Relaxed structures from a DFT study of As on O's site in GeO2 (P42/mnm)

They can include metastable forms and reference structures, such as a clean host or a free molecule. Learned potentials proposed many of the starting structures, and made any amorphous part.

A periodic cell (AsGe78O155, charge +2, atomic moments summing to 0.8 μB), relaxed in r2SCAN:
234
Lattice="0 13.235 2.8701 -13.235 0 2.8701 8.8233 4.4117 11.4803" pbc="T T T"
O -5.227 0.875 1.411
O -0.86 5.248 1.432
Ge -2.281 2.356 1.534
O -1.051 0.924 1.696
As -12.065 0.463 2.871
O -7.432 1.344 2.864
O 1.345 1.342 2.929
O -3.159 1.436 2.913
O -10.205 3.023 2.869
O -5.757 3.073 2.869
O -1.386 3.138 2.93
Ge -8.819 4.41 2.871
Ge -4.437 4.438 2.894
Ge 0.01 4.423 2.885
O -3.064 5.751 2.865
O 1.354 5.751 2.864
O -1.342 7.467 2.865
Ge -4.429 8.791 2.868
Ge 0.013 8.813 2.868
O -3.091 10.137 2.869
O -1.407 11.818 2.869
O -9.613 0.864 4.318
Ge -6.601 2.208 4.315
Ge -2.225 2.213 4.347
Ge 2.208 2.197 4.35
O -12.4 3.496 4.301
O -7.979 3.533 4.302
O -3.566 3.573 4.318
O 0.861 3.552 4.314
O -9.692 5.244 4.305
O -5.285 5.282 4.315
O -0.842 5.288 4.314
Ge -11.022 6.612 4.306
Ge -6.63 6.615 4.303
Ge -2.2 6.613 4.302
Ge 2.214 6.613 4.307
O -7.969 7.958 4.3
O -3.555 7.953 4.304
O 0.871 7.971 4.301
O -9.668 9.68 4.314
O -5.266 9.668 4.308
O -0.86 9.672 4.294
Ge -2.248 10.947 4.334
Ge -6.615 10.995 4.314
O -3.532 12.376 4.309
O 0.957 12.442 4.303
Ge -10.961 2.225 4.386
O -5.76 3.069 5.745
Ge -8.807 4.418 5.748
Ge -4.413 4.419 5.745
Ge 0.004 4.415 5.746
O -7.483 5.76 5.735
O -3.061 5.759 5.735
O 1.351 5.763 5.738
O -10.166 7.469 5.738
O -5.77 7.473 5.734
O -1.345 7.482 5.732
O 3.068 7.482 5.735
Ge -8.81 8.804 5.739
Ge -4.42 8.797 5.743
Ge 0.004 8.817 5.739
O -11.878 10.191 5.738
O -7.47 10.159 5.746
O 1.332 10.194 5.733
O -5.747 11.883 5.731
O -1.318 11.853 5.719
O -10.2 11.963 5.738
Ge -8.738 13.24 5.739
O -10.161 3.072 5.784
O -1.35 3.07 5.757
O 3.075 3.055 5.758
O -3.075 10.153 5.766
Ge -4.412 13.243 5.75
Ge 0.005 13.227 5.788
Ge -6.612 2.199 7.179
Ge -2.21 2.211 7.19
O -7.958 3.551 7.179
O -3.555 3.555 7.175
O 0.866 3.554 7.179
O 5.293 3.567 7.185
O -9.681 5.265 7.176
O -5.276 5.274 7.168
O -0.848 5.275 7.175
O 3.538 5.256 7.166
Ge -6.618 6.617 7.167
Ge -2.2 6.617 7.159
Ge 2.21 6.618 7.169
O -7.965 7.961 7.173
O -3.555 7.955 7.173
O 0.868 7.97 7.172
O -9.669 9.685 7.161
O -5.266 9.674 7.171
O -0.855 9.681 7.17
O 3.539 9.691 7.158
Ge -10.998 11.001 7.189
Ge -6.597 11.018 7.178
Ge -2.193 11.031 7.184
Ge 2.207 11.037 7.177
O -7.945 12.359 7.175
O -3.531 12.389 7.17
O 0.855 12.375 7.195
O -5.283 14.078 7.186
O -0.878 14.09 7.201
O -5.751 3.06 8.608
O -1.341 3.066 8.615
Ge -8.82 4.407 8.611
Ge -4.415 4.415 8.594
Ge 0.009 4.413 8.607
Ge 4.408 4.42 8.602
O -7.486 5.762 8.593
O -3.061 5.752 8.588
O 1.365 5.756 8.612
O 5.666 5.847 8.569
O -5.762 7.481 8.596
O -1.341 7.477 8.593
O 3.071 7.479 8.607
Ge -8.817 8.826 8.604
Ge -4.405 8.824 8.605
Ge 0.004 8.826 8.605
Ge 4.385 8.848 8.584
O -7.471 10.171 8.608
O -3.058 10.169 8.607
O 1.344 10.176 8.605
O -10.145 11.878 8.617
O -5.747 11.88 8.61
O -1.344 11.887 8.617
O 3.059 11.896 8.609
Ge -8.793 13.219 8.626
Ge -4.41 13.227 8.617
Ge -0.013 13.244 8.631
Ge 4.415 13.236 8.615
O -7.463 14.577 8.616
O -3.077 14.586 8.632
O 1.343 14.579 8.635
Ge 6.543 6.768 9.947
O -3.549 3.546 10.029
O 0.88 3.547 10.037
O -5.284 5.264 10.021
O -0.84 5.27 10.041
Ge -6.632 6.622 10.008
Ge -2.202 6.611 10.001
Ge 2.208 6.625 10.04
O -7.973 7.983 10.033
O -3.55 7.961 10.037
O 0.864 7.968 10.04
O -5.25 9.697 10.036
O -0.855 9.682 10.041
O 3.534 9.706 10.026
Ge -6.607 11.022 10.045
Ge -2.205 11.023 10.046
Ge 2.187 11.047 10.037
O 5.265 12.364 10.045
O -9.672 14.09 10.05
O 3.549 14.087 10.049
O 3.594 5.286 10.068
O 5.216 7.997 10.066
O -7.949 12.371 10.058
O -3.548 12.368 10.051
O 0.846 12.377 10.053
O -5.269 14.084 10.052
O -0.87 14.094 10.06
Ge 2.209 15.44 10.062
Ge -4.403 4.399 11.433
O -3.062 5.752 11.422
O -5.795 7.549 11.422
O -1.336 7.486 11.437
Ge 4.363 4.341 11.479
Ge 0.031 4.394 11.464
Ge 7.722 4.736 11.479
O 5.952 5.633 11.48
O 1.378 5.75 11.476
O 7.474 7.431 11.481
O 3.059 7.501 11.476
Ge -4.4 8.833 11.468
Ge 0.013 8.836 11.471
Ge 4.353 8.893 11.478
O -7.473 10.158 11.481
O -3.055 10.155 11.49
O 1.345 10.17 11.479
O 5.756 10.166 11.479
O -5.751 11.874 11.486
O -1.346 11.875 11.484
O 3.052 11.881 11.479
Ge -4.408 13.229 11.482
Ge -0.013 13.233 11.485
Ge 4.395 13.213 11.474
O -7.474 14.583 11.486
O -3.064 14.581 11.488
O 1.342 14.574 11.483
O 5.747 14.562 11.454
O 3.075 16.294 11.495
O -5.46 5.335 12.653
Ge -2.136 6.636 12.834
O -0.786 5.276 12.898
Ge 2.219 6.63 12.907
O -3.577 7.904 12.923
O 0.842 7.948 12.915
O 5.215 7.997 12.893
O -5.271 9.658 12.919
O -0.868 9.659 12.918
O 3.532 9.704 12.931
Ge -6.617 11.029 12.913
Ge -2.202 11.026 12.918
Ge 2.182 11.039 12.915
Ge 6.619 11.028 12.914
O -3.547 12.371 12.919
O 0.849 12.373 12.914
O 5.265 12.364 12.909
O -5.269 14.083 12.918
O -0.865 14.083 12.922
O 3.552 14.079 12.913
O 7.963 14.08 12.921
Ge -6.605 15.441 12.907
Ge -2.196 15.438 12.912
Ge 2.2 15.414 12.911
Ge 6.574 15.357 12.885
O 5.292 16.788 12.91
O 1.336 10.167 14.349
O 3.048 11.883 14.35
Ge -4.409 13.226 14.347
Ge 0 13.228 14.348
O -1.316 16.283 14.341
Ge -4.399 8.824 14.351
O -3.057 10.154 14.352
O -5.754 11.875 14.35
O -1.344 11.879 14.354
O -3.075 14.598 14.354
O 1.347 14.568 14.352
O -5.729 16.261 14.371
O 3.061 16.265 14.351
O -3.543 12.378 15.782
Ge -2.174 15.41 15.769
O 0.881 16.767 15.782
O -3.455 16.851 15.786

A periodic cell (AsGe78O155, charge +5), relaxed in r2SCAN:
234
Lattice="0 13.235 2.8701 -13.235 0 2.8701 8.8233 4.4117 11.4803" pbc="T T T"
O -5.271 0.862 1.439
O -0.922 0.898 1.395
O -0.842 5.258 1.444
Ge -2.223 2.414 1.508
O 1.34 1.356 2.816
O -7.447 1.392 2.865
O -3.066 1.403 2.853
O -10.239 2.993 2.87
O -5.761 3.081 2.866
O -1.325 3.108 2.914
Ge -4.436 4.439 2.891
Ge 0.024 4.441 2.896
Ge -8.777 4.455 2.872
O -3.066 5.744 2.868
O -7.472 5.769 2.87
O -1.347 7.439 2.867
O -5.767 7.459 2.871
Ge 0.016 8.73 2.869
Ge -4.44 8.771 2.869
O -3.099 10.116 2.87
O -1.28 11.674 2.87
O -3.413 12.467 4.204
O -9.743 0.859 4.27
Ge -6.587 2.225 4.322
Ge -2.217 2.217 4.334
O -12.385 3.503 4.284
O -7.988 3.534 4.3
O 0.872 3.542 4.31
O -3.563 3.555 4.307
O -9.69 5.224 4.307
O -5.278 5.267 4.324
O -0.838 5.274 4.321
Ge -11.003 6.603 4.306
Ge -6.603 6.61 4.312
Ge -2.21 6.59 4.309
Ge 2.238 6.593 4.321
O -3.55 7.948 4.307
O 0.885 7.935 4.311
O -7.948 7.951 4.295
O -0.841 9.608 4.299
O -9.64 9.663 4.329
O -5.271 9.655 4.309
Ge -2.214 10.845 4.335
Ge -6.627 10.967 4.325
O 0.896 12.337 4.272
Ge 2.198 2.189 4.356
Ge -10.931 2.362 4.439
O -1.341 3.06 5.748
O -11.855 5.737 5.738
O -3.064 5.742 5.744
O 1.369 5.743 5.749
O -7.465 5.764 5.742
O -10.149 7.454 5.742
O -5.761 7.462 5.747
O -1.352 7.452 5.738
O 3.077 7.479 5.747
Ge -8.777 8.756 5.745
Ge -4.424 8.779 5.746
O -11.861 10.124 5.738
O -5.732 11.889 5.707
O -1.335 11.858 5.677
O -10.34 12.036 5.736
Ge -0.036 13.239 5.718
As -11.751 13.255 5.737
Ge -8.689 13.311 5.738
Ge -4.382 13.265 5.742
O -10.126 3.096 5.834
O -5.762 3.065 5.752
O 3.085 3.052 5.761
Ge -8.768 4.439 5.767
Ge -4.403 4.404 5.759
Ge 0.011 4.404 5.756
Ge -0.005 8.755 5.756
O 1.316 10.137 5.765
O -7.478 10.163 5.756
O -3.095 10.161 5.759
O -3.528 12.393 7.146
O 0.852 12.395 7.133
O -0.868 14.1 7.142
Ge -6.62 2.19 7.179
O -3.554 3.54 7.189
O 0.878 3.548 7.19
O -7.939 3.554 7.192
O 5.308 3.566 7.211
O -9.652 5.271 7.192
O -5.267 5.255 7.191
O -0.853 5.259 7.184
O 3.569 5.263 7.191
Ge -6.593 6.599 7.19
Ge -2.205 6.597 7.171
Ge 2.215 6.607 7.181
O -7.943 7.947 7.189
O -3.549 7.949 7.177
O 0.859 7.944 7.188
O -9.64 9.666 7.152
O -5.264 9.671 7.169
O -0.868 9.668 7.156
O 3.543 9.69 7.152
Ge -11.017 10.855 7.238
Ge -6.583 11.017 7.172
Ge -2.192 11.029 7.176
Ge 2.195 11.04 7.182
O -7.992 12.371 7.152
O -5.265 14.097 7.163
O -5.749 3.048 8.624
O -1.347 3.06 8.616
Ge -8.807 4.402 8.628
Ge -4.414 4.389 8.626
Ge 0.003 4.402 8.613
Ge 4.437 4.435 8.616
O -3.074 5.736 8.611
O -7.466 5.751 8.619
O 1.349 5.75 8.623
O 5.761 5.81 8.634
O -5.745 7.47 8.615
O -1.347 7.46 8.6
O 3.069 7.469 8.616
Ge -8.793 8.807 8.621
Ge -4.398 8.822 8.603
Ge -0.01 8.825 8.6
Ge 4.374 8.853 8.59
O -7.475 10.18 8.598
O -3.059 10.176 8.6
O 1.332 10.182 8.596
O -10.182 11.861 8.581
O -5.761 11.899 8.592
O -1.343 11.896 8.59
O 3.052 11.901 8.598
Ge -8.826 13.214 8.617
Ge -4.407 13.234 8.605
Ge -0.008 13.241 8.596
Ge 4.41 13.234 8.609
O -7.497 14.58 8.589
O -3.067 14.579 8.612
O 1.34 14.579 8.623
Ge -6.619 6.619 10.028
Ge -2.219 6.6 10.002
Ge 2.172 6.636 10.039
Ge 6.598 6.828 9.974
O -3.543 7.957 10.046
O 0.863 7.985 10.04
O -5.253 9.697 10.027
O -0.854 9.699 10.028
O 3.523 9.705 10.028
Ge -6.615 11.029 10.036
Ge -2.204 11.037 10.032
Ge 2.182 11.051 10.027
O -7.972 12.373 10.039
O -3.554 12.372 10.037
O 0.846 12.381 10.032
O 5.261 12.367 10.041
O -9.704 14.078 10.029
O -5.279 14.085 10.037
O -0.869 14.09 10.036
O 3.547 14.086 10.045
Ge -2.208 15.437 10.05
O 0.862 3.54 10.055
O -3.555 3.554 10.089
O -0.876 5.25 10.062
O -5.276 5.261 10.078
O 3.551 5.267 10.053
O -7.958 7.971 10.059
O 5.225 8.013 10.051
Ge 2.226 15.447 10.065
O -5.729 7.515 11.44
O -1.308 7.509 11.391
Ge -4.446 4.405 11.501
Ge -0.011 4.382 11.47
Ge 4.214 4.355 11.484
Ge 7.061 4.522 11.476
O -3.07 5.762 11.535
O 1.341 5.751 11.498
O 5.778 5.807 11.482
O 3.062 7.484 11.47
O 7.459 7.532 11.48
Ge -4.392 8.86 11.454
Ge 0.027 8.877 11.457
Ge 4.358 8.893 11.475
O -7.478 10.164 11.47
O -3.04 10.153 11.48
O 1.346 10.184 11.479
O 5.758 10.161 11.473
O -5.763 11.882 11.473
O -1.341 11.877 11.475
O 3.051 11.881 11.47
Ge -4.419 13.23 11.47
Ge -0.015 13.235 11.465
Ge 4.381 13.203 11.471
O -7.487 14.584 11.483
O -3.075 14.579 11.482
O 1.344 14.578 11.471
O 5.727 14.568 11.46
O 3.115 16.286 11.526
Ge -2.112 6.773 12.785
O -0.915 5.271 12.944
Ge 2.208 6.666 12.902
O -3.564 7.915 12.936
O 0.822 7.956 12.913
O 5.223 8.008 12.905
O -0.877 9.647 12.922
O -5.257 9.673 12.902
O 3.528 9.699 12.925
Ge -6.631 11.03 12.899
Ge -2.197 11.035 12.908
Ge 2.197 11.046 12.908
Ge 6.604 11.016 12.912
O -3.556 12.35 12.899
O 0.86 12.377 12.9
O 5.267 12.364 12.906
O 7.981 14.017 12.917
O -5.281 14.071 12.923
O -0.861 14.083 12.918
O 3.545 14.071 12.919
Ge 6.607 15.256 12.885
Ge -6.606 15.432 12.911
Ge -2.207 15.433 12.897
Ge 2.181 15.395 12.903
O -5.33 5.308 12.953
O 5.417 16.878 13.026
Ge -4.397 8.87 14.348
O -3.041 10.158 14.348
O -5.759 11.851 14.345
Ge -4.421 13.168 14.327
Ge 0.014 13.21 14.333
O -3.088 14.536 14.319
O -1.331 11.874 14.351
O 1.332 14.569 14.358
O 3.035 16.236 14.362
O -5.744 16.259 14.412
O -1.356 16.26 14.371
Ge -2.196 15.263 15.718
O -3.529 12.347 15.774
O -3.514 16.742 15.813
O 0.827 16.774 15.8

A periodic cell (AsGe78O155, charge +4, atomic moments summing to 0.7 μB), relaxed in r2SCAN:
234
Lattice="0 13.235 2.8701 -13.235 0 2.8701 8.8233 4.4117 11.4803" pbc="T T T"
O -5.263 0.868 1.435
O -0.932 0.911 1.424
O -0.85 5.276 1.445
Ge -2.223 2.424 1.513
O -7.442 1.383 2.863
O -3.07 1.414 2.858
O 1.318 1.351 2.858
O -5.753 3.084 2.866
O -1.328 3.121 2.921
Ge -8.785 4.454 2.87
Ge -4.437 4.45 2.892
Ge 0.032 4.45 2.891
O -3.067 5.758 2.871
O -5.768 7.469 2.874
O -1.347 7.461 2.869
Ge -4.441 8.781 2.87
Ge 0.023 8.754 2.87
O -3.095 10.126 2.869
O -1.28 11.687 2.871
O -3.414 12.468 4.21
O -9.655 0.869 4.307
Ge -6.591 2.23 4.319
Ge -2.218 2.227 4.336
Ge 2.202 2.199 4.326
O -12.394 3.537 4.29
O -7.967 3.551 4.303
O -3.559 3.569 4.307
O 0.874 3.559 4.311
O -9.674 5.26 4.308
O -5.278 5.28 4.324
O -0.836 5.289 4.318
Ge -10.998 6.615 4.306
Ge -6.616 6.614 4.314
Ge -2.205 6.605 4.311
Ge 2.236 6.606 4.318
O 0.883 7.948 4.312
O -7.955 7.963 4.296
O -3.55 7.958 4.309
O -0.842 9.626 4.303
O -9.641 9.692 4.332
O -5.269 9.668 4.308
Ge -2.219 10.86 4.339
Ge -6.629 10.983 4.325
Ge -10.974 2.282 4.358
O 0.902 12.335 4.359
O -1.339 3.071 5.749
O 3.083 3.06 5.749
O -11.858 5.759 5.738
O -7.474 5.765 5.745
O -3.061 5.754 5.745
O 1.368 5.758 5.749
O -10.153 7.476 5.744
O -5.767 7.471 5.745
O -1.349 7.467 5.742
O 3.079 7.489 5.744
Ge -8.784 8.778 5.744
Ge -4.428 8.788 5.747
O -11.866 10.146 5.742
O -5.724 11.893 5.706
O -1.346 11.867 5.691
O -10.403 12.092 5.744
Ge -8.725 13.309 5.749
Ge -4.382 13.269 5.743
O -10.16 3.08 5.773
O -5.752 3.073 5.75
Ge -8.795 4.422 5.753
Ge -4.403 4.415 5.756
Ge 0.014 4.416 5.752
Ge 0.004 8.773 5.756
O 1.335 10.141 5.763
O -7.465 10.162 5.753
O -3.096 10.166 5.763
Ge -0.031 13.239 5.754
As -11.972 13.306 5.755
O -7.981 12.354 7.149
Ge -6.614 2.201 7.176
Ge -2.204 2.214 7.18
O -7.952 3.552 7.183
O -3.549 3.554 7.185
O 0.881 3.56 7.187
O 5.303 3.572 7.201
O -9.664 5.269 7.183
O -5.266 5.268 7.187
O -0.85 5.27 7.183
O 3.566 5.269 7.184
Ge -6.603 6.605 7.183
Ge -2.202 6.61 7.175
Ge 2.218 6.618 7.179
O -7.949 7.958 7.187
O -3.551 7.956 7.178
O 0.861 7.954 7.189
O -9.638 9.691 7.152
O -5.263 9.679 7.172
O -0.863 9.678 7.161
O 3.549 9.695 7.157
Ge -11.009 10.902 7.233
Ge -6.585 11.028 7.172
Ge -2.193 11.036 7.181
Ge 2.201 11.044 7.184
O -3.528 12.4 7.152
O 0.846 12.386 7.161
O -5.261 14.104 7.164
O -0.882 14.1 7.162
O -5.75 3.063 8.618
O -1.341 3.07 8.613
Ge -8.813 4.406 8.618
Ge -4.41 4.403 8.618
Ge 0.007 4.413 8.613
Ge 4.438 4.44 8.61
O -3.069 5.749 8.614
O -7.47 5.755 8.614
O 1.353 5.76 8.621
O 5.75 5.824 8.623
O -5.749 7.476 8.611
O -1.346 7.471 8.606
O 3.074 7.476 8.615
Ge -8.794 8.821 8.619
Ge -4.4 8.827 8.606
Ge -0.007 8.832 8.603
Ge 4.381 8.859 8.59
O -7.466 10.181 8.603
O -3.058 10.18 8.603
O 1.34 10.183 8.601
O -10.162 11.865 8.601
O -5.755 11.903 8.595
O -1.344 11.903 8.598
O 3.058 11.906 8.602
Ge -8.806 13.222 8.619
Ge -4.407 13.243 8.607
Ge 4.412 13.245 8.608
Ge -0.003 13.251 8.608
O -7.466 14.579 8.599
O -3.069 14.591 8.616
O 1.343 14.59 8.616
O 3.557 5.273 10.05
Ge -6.619 6.625 10.023
Ge -2.216 6.608 10.017
Ge 2.18 6.643 10.04
Ge 6.598 6.833 9.968
O -3.542 7.964 10.047
O 0.868 7.99 10.041
O -5.249 9.703 10.032
O -0.849 9.707 10.029
O 3.529 9.712 10.029
Ge -6.608 11.034 10.039
Ge -2.202 11.043 10.035
Ge 2.188 11.058 10.029
O -7.959 12.378 10.046
O -3.552 12.378 10.038
O 0.852 12.389 10.038
O 5.264 12.376 10.04
O -9.688 14.09 10.032
O -5.27 14.095 10.042
O -0.864 14.102 10.041
O 3.549 14.095 10.043
O -3.55 3.557 10.066
O 0.87 3.554 10.052
O -5.272 5.269 10.07
O -0.868 5.263 10.061
O -7.957 7.978 10.054
O 5.228 8.019 10.052
Ge 2.225 15.454 10.052
O -5.733 7.527 11.435
O -1.31 7.52 11.404
Ge -4.428 4.401 11.482
Ge -0.007 4.394 11.476
Ge 4.228 4.361 11.482
Ge 7.102 4.546 11.476
O -3.067 5.777 11.538
O 1.352 5.755 11.495
O 5.788 5.802 11.482
O 3.072 7.487 11.47
O 7.458 7.534 11.479
Ge -4.384 8.863 11.462
Ge 0.03 8.883 11.46
Ge 4.361 8.9 11.476
O -7.472 10.169 11.473
O -3.036 10.162 11.481
O 1.353 10.194 11.476
O 5.758 10.173 11.474
O -5.757 11.888 11.475
O -1.342 11.892 11.473
O 3.055 11.89 11.473
Ge -4.413 13.237 11.471
Ge -0.009 13.243 11.469
Ge 4.383 13.212 11.471
O -7.48 14.591 11.482
O -3.067 14.585 11.48
O 1.348 14.588 11.467
O 5.727 14.574 11.457
O 3.115 16.294 11.517
Ge -2.092 6.776 12.821
O -5.355 5.318 12.915
O -0.894 5.29 12.94
Ge 2.208 6.668 12.905
O -3.559 7.926 12.943
O 0.848 7.977 12.904
O 5.226 8.019 12.906
O -5.255 9.68 12.906
O -0.857 9.681 12.912
O 3.53 9.709 12.925
Ge -6.626 11.039 12.902
Ge -2.188 11.044 12.908
Ge 6.609 11.028 12.914
Ge 2.196 11.055 12.911
O -3.554 12.356 12.897
O 0.863 12.388 12.904
O 5.267 12.374 12.907
O 7.984 14.036 12.913
O -5.273 14.083 12.921
O -0.852 14.095 12.913
O 3.546 14.081 12.918
Ge 6.607 15.271 12.879
Ge -6.605 15.441 12.906
Ge -2.199 15.439 12.896
Ge 2.184 15.408 12.9
O 5.413 16.88 13.015
O -1.345 7.484 14.34
O -3.037 10.173 14.347
O 1.352 10.187 14.349
O -5.758 11.868 14.345
Ge -4.409 13.184 14.328
Ge 0.011 13.228 14.337
O -3.061 14.53 14.314
Ge -4.392 8.878 14.355
O -1.334 11.896 14.352
O 1.337 14.58 14.356
O 3.037 16.248 14.36
O -5.756 16.27 14.396
O -1.334 16.266 14.355
Ge -2.198 15.311 15.724
O -3.508 16.712 15.721
O -3.53 12.358 15.776
O 0.82 16.776 15.808

A periodic cell (AsGe32O63, charge +1), relaxed in r2SCAN:
96
Lattice="0 8.8233 -5.7402 8.8233 0 -5.7402 -8.8233 0 -5.7402" pbc="T T T"
O 0.737 7.765 -15.693
O -1.38 7.486 -14.351
O 3.027 7.498 -14.383
O -3.538 7.888 -12.957
O 0.845 3.511 -12.888
O -0.834 5.279 -12.939
Ge -2.171 6.602 -12.917
Ge 2.215 6.61 -12.92
O 0.846 7.933 -12.906
O 5.239 7.933 -12.944
Ge -4.247 8.799 -11.553
O -1.343 3.072 -11.49
O 3.084 3.241 -11.48
Ge -0.028 4.462 -11.499
O -3.031 5.739 -11.493
O 1.372 5.743 -11.486
O 7.355 7.42 -11.486
O -1.357 7.497 -11.49
O 3.057 7.488 -11.492
O -5.867 7.593 -11.514
Ge 0.002 8.817 -11.478
Ge 4.411 8.816 -11.508
O -0.832 0.844 -10.054
Ge -2.192 2.207 -10.06
O -3.553 3.539 -10.063
O -5.233 5.309 -10.075
O -0.865 5.317 -10.052
Ge -2.193 6.624 -10.062
Ge 2.218 6.626 -10.051
O -3.563 7.926 -10.07
O 0.843 7.937 -10.054
O 5.258 7.921 -10.072
O 5.278 3.544 -10.041
O 0.769 3.656 -10.024
O 3.593 5.311 -10.025
Ge -6.641 6.558 -10.037
Ge 6.6 6.568 -10.017
Ge 2.157 2.566 -9.93
O -5.743 3.118 -8.671
Ge 4.453 8.805 -8.659
Ge 0.011 -0.001 -8.585
O -2.997 1.319 -8.645
O -1.343 3.088 -8.625
Ge -4.383 4.428 -8.63
Ge 4.455 4.44 -8.606
Ge -0.053 4.474 -8.578
O -7.419 5.67 -8.587
O -3.047 5.734 -8.643
O 1.376 5.72 -8.63
O 5.795 5.721 -8.597
O -1.391 7.5 -8.618
O 3.042 7.508 -8.611
Ge -4.428 8.792 -8.638
Ge 0.02 8.819 -8.622
O 1.347 1.371 -8.533
O 3.093 3.121 -8.537
O -5.063 0.911 -7.246
O -0.849 0.863 -7.169
O 3.57 0.864 -7.206
Ge -2.186 2.217 -7.2
Ge 6.614 2.19 -7.184
Ge -6.492 2.299 -7.247
O -3.548 3.54 -7.196
O 5.273 3.537 -7.177
O 0.844 3.564 -7.177
O -5.21 5.327 -7.206
O -0.868 5.301 -7.154
O 3.591 5.311 -7.166
Ge -2.256 6.591 -7.216
Ge 2.195 6.591 -7.205
O 0.747 7.81 -7.237
Ge 2.187 2.187 -7.137
O 5.792 1.311 -5.758
Ge 4.428 4.408 -5.75
O -2.996 1.335 -5.749
O 1.357 1.319 -5.727
O -1.348 3.079 -5.747
O 3.058 3.071 -5.744
Ge -4.373 4.45 -5.749
Ge 0.004 4.395 -5.734
O -3.05 5.729 -5.744
O 1.372 5.722 -5.75
Ge -0.181 8.608 -5.738
As -7.027 0.86 -5.555
O -5.283 0.797 -4.479
O -0.838 0.868 -4.299
O 3.595 0.871 -4.334
Ge -2.187 2.213 -4.309
Ge 2.215 2.181 -4.323
O 0.855 3.522 -4.307
O -0.839 5.265 -4.297
O -3.084 1.325 -2.903
O 1.407 1.322 -2.894
O -1.347 3.051 -2.862
Ge 0.02 4.378 -2.871
O -0.821 0.854 -1.422

A periodic cell (AsGe32O63, charge +5), relaxed in HSE06:
96
Lattice="0 8.8233 -5.7402 8.8233 0 -5.7402 -8.8233 0 -5.7402" pbc="T T T"
O 0.931 7.948 -15.807
O -1.327 7.475 -14.386
O 1.353 5.728 -14.324
O 0.848 3.505 -12.899
O -0.837 5.264 -12.926
Ge -2.164 6.635 -12.904
Ge 2.184 6.615 -12.912
O -3.553 7.995 -12.917
O 0.867 7.982 -12.934
O 5.354 8.022 -12.867
O -1.365 3.101 -11.481
Ge -4.402 4.447 -11.481
Ge 0.013 4.441 -11.481
O -3.04 5.794 -11.481
O 1.345 5.761 -11.481
O 3.044 7.43 -11.481
O -1.332 7.5 -11.481
O -5.894 7.649 -11.482
Ge 4.264 8.745 -11.481
O 0.847 3.504 -10.063
O -3.564 3.608 -10.053
O 5.248 3.554 -10.056
O 3.539 5.239 -10.06
O -5.218 5.31 -10.058
Ge -2.165 6.635 -10.058
Ge 2.185 6.615 -10.05
O 5.354 8.022 -10.095
O -0.879 0.93 -10.04
Ge -2.224 2.409 -9.966
O -0.837 5.264 -10.037
Ge -6.595 6.481 -9.976
Ge 6.62 6.503 -10.009
O -3.553 7.995 -10.045
O 0.867 7.982 -10.029
Ge 2.312 2.367 -9.911
O -5.715 3.112 -8.697
Ge -4.386 0.007 -8.625
Ge 0.002 0.012 -8.605
O -3.066 1.412 -8.611
O 1.375 1.369 -8.649
O 5.758 1.411 -8.611
O -1.339 3.119 -8.572
Ge -8.809 4.411 -8.614
Ge 0.014 4.41 -8.608
Ge -4.386 4.455 -8.592
Ge 4.437 4.454 -8.63
O 1.354 5.727 -8.639
O -3.059 5.775 -8.632
O 5.765 5.775 -8.59
O -5.737 7.439 -8.597
O 3.086 7.439 -8.625
O -1.327 7.475 -8.577
O 3.108 3.113 -8.525
Ge -6.511 2.366 -7.311
Ge 6.6 2.409 -7.256
O 3.563 0.848 -7.172
O -5.299 0.87 -7.16
O -0.837 0.871 -7.192
Ge -2.176 2.223 -7.17
O -3.575 3.555 -7.166
O 0.874 3.556 -7.18
O 5.259 3.607 -7.169
O -5.285 5.239 -7.162
O -0.819 5.269 -7.168
O 3.606 5.309 -7.164
Ge -2.203 6.503 -7.213
Ge 2.229 6.48 -7.247
O 0.93 7.947 -7.155
Ge 2.203 2.211 -7.141
As -7.277 0.016 -5.742
Ge 0.01 0.009 -5.741
Ge -4.258 0.09 -5.741
Ge 7.248 0.209 -5.741
O 1.363 1.343 -5.741
O 5.847 1.333 -5.741
O -3.018 1.391 -5.741
O -5.854 2.971 -5.741
O -1.339 3.073 -5.741
O 3.085 3.069 -5.741
Ge -4.375 4.447 -5.741
Ge 0.02 4.384 -5.741
O -3.062 5.749 -5.741
O 1.412 5.747 -5.741
O -1.315 7.345 -5.741
O 3.563 0.848 -4.311
O -5.299 0.871 -4.323
O -0.837 0.871 -4.29
Ge -2.176 2.223 -4.312
Ge 2.203 2.21 -4.341
O 0.874 3.556 -4.302
O -0.819 5.269 -4.315
Ge -4.386 0.007 -2.857
Ge 0.002 0.011 -2.878
O -1.339 3.119 -2.91
O 1.375 1.368 -2.833
O -0.878 0.931 -1.442
